Relaxed structures: Mg3BN3

The crystal structure of Mg3BN3 was changed from P63/mmc to P63/m or Pmmm. The composition was held, and the atoms and the lattice relaxed within each structure's symmetry.

Mg3BN3 (P63/mmc), relaxed in LDA:
{"group": "P6_3/mmc", "cell": {"a": 3.494, "c": 15.885}, "sites": [["B", "2a", 0, 0, 0], ["Mg", "2b", 0, 0, 0.25], ["Mg", "4f", "1/3", "2/3", 0.1229], ["N", "2c", "1/3", "2/3", 0.25], ["N", "4e", 0, 0, 0.0842]]}

Mg3BN3 (P63/m), relaxed in LDA:
{"group": "P6_3/m", "cell": {"a": 5.979, "c": 4.416}, "sites": [["B", "2c", "1/3", "2/3", 0.25], ["Mg", "6h", 0.0791, 0.7254, 0.75], ["N", "6h", 0.0976, 0.6913, 0.25]]}
